In4AlP2Sb3 (Imm2)

In4AlP2Sb3 was built from In4AlAs2Sb3 (Imm2; itself made from InSb by substitution) by replacing As by P.

Method
r2SCAN: meta-GGA DFT (VASP), gave the structure
HSE06: hybrid DFT (VASP), at the r2SCAN geometry
PBEsol: plane-wave DFT (VASP), relaxed for itself

Computing times, on virtual CPUs of a shared AMD EPYC server
Method | k-points | One run
r2SCAN (VASP) | 5×5×5 | 4.3 min on 2 CPUs
PBEsol (VASP) | 5×5×5 | 3.9 min on 1 CPU
LAK (VASP) | 5×5×5 | 31 min on 1 CPU
HSE06 (VASP) | 3×3×3 | 2.9 min on 16 CPUs
B1WC (VASP) | 3×3×3 | 2.3 min on 16 CPUs
One run is the wall time to compute the 10-atom cell from scratch, at fixed geometry with those k-points, plus any analysis of its bands, orbitals and charges, which differs between methods.

Spin-orbit coupling is left out of the properties listed below, though the crystal holds Sb. The formation energy's elemental references include orthorhombic P.

Structure
The crystal is orthorhombic (Imm2). Its primitive cell in extended XYZ format, in Å:
10
Lattice="0 -4.4139 0 -4.3843 0 0 2.1922 -2.2069 -15.4548" pbc="T T T"
Al 0 -4.414 -5.794
P -2.192 -4.414 -4.622
P 0 -2.207 -1.825
In 0 -4.414 -0.432
In -2.192 -2.207 -3.221
In -2.192 -2.207 -9.019
In 0 -4.414 -12.455
Sb 0 -2.207 -7.288
Sb -2.192 -4.414 -10.729
Sb 0 -2.207 -14.162

Properties
Property | Method and value
Band gap (eV) | r2SCAN gives 0.36, HSE06 gives 0.64, PBEsol gives 0.00
Formation energy (eV/atom) | r2SCAN gives −0.265, PBEsol gives −0.104
Volume per atom (Å³) | r2SCAN gives 29.91, PBEsol gives 29.52
Bulk modulus (GPa) | r2SCAN gives 55, PBEsol gives 53

In r2SCAN the valence edge is mainly Sb p; the conduction edge is mainly In s and Sb s.

Stability
At 0 K, PBEsol finds no imaginary vibration at the zone centre.